Relaxed structures: Zr6FeTeS

In Zr6FeTeS, every Zr atom was replaced by Ti or Hf. Each began in the structure of Zr6FeTeS, and the atoms and the lattice relaxed within its symmetry.

Ti6FeTeS (P-6), relaxed in PBEsol (VASP):
{"group": "P-6", "cell": {"a": 6.977, "c": 3.274}, "sites": [["Fe", "1a", 0, 0, 0], ["S", "1f", "2/3", "1/3", 0.5], ["Te", "1d", "1/3", "2/3", 0.5], ["Ti", "3j", 0.4274, 0.3923, 0], ["Ti", "3k", 0.2538, 0.0125, 0.5]]}

Hf6FeTeS (P-6), relaxed in PBEsol (VASP):
{"group": "P-6", "cell": {"a": 7.487, "c": 3.419}, "sites": [["Fe", "1a", 0, 0, 0], ["Hf", "3j", 0.424, 0.3944, 0], ["Hf", "3k", 0.248, 0.0057, 0.5], ["S", "1f", "2/3", "1/3", 0.5], ["Te", "1d", "1/3", "2/3", 0.5]]}

Ti6FeTeS (P-6), held on the lattice of Zr6FeTeS, relaxed in r2SCAN (VASP):
{"group": "P-6", "cell": {"a": 7.623, "c": 3.527}, "sites": [["Fe", "1a", 0, 0, 0], ["S", "1f", "2/3", "1/3", 0.5], ["Te", "1d", "1/3", "2/3", 0.5], ["Ti", "3j", 0.4265, 0.3774, 0], ["Ti", "3k", 0.24, 0.0087, 0.5]]}

Ti6FeTeS (P-6), held on the lattice of Zr6FeTeS, relaxed in PBEsol (VASP):
{"group": "P-6", "cell": {"a": 7.547, "c": 3.481}, "sites": [["Fe", "1a", 0, 0, 0], ["S", "1f", "2/3", "1/3", 0.5], ["Te", "1d", "1/3", "2/3", 0.5], ["Ti", "3j", 0.4284, 0.3776, 0], ["Ti", "3k", 0.2424, 0.0096, 0.5]]}
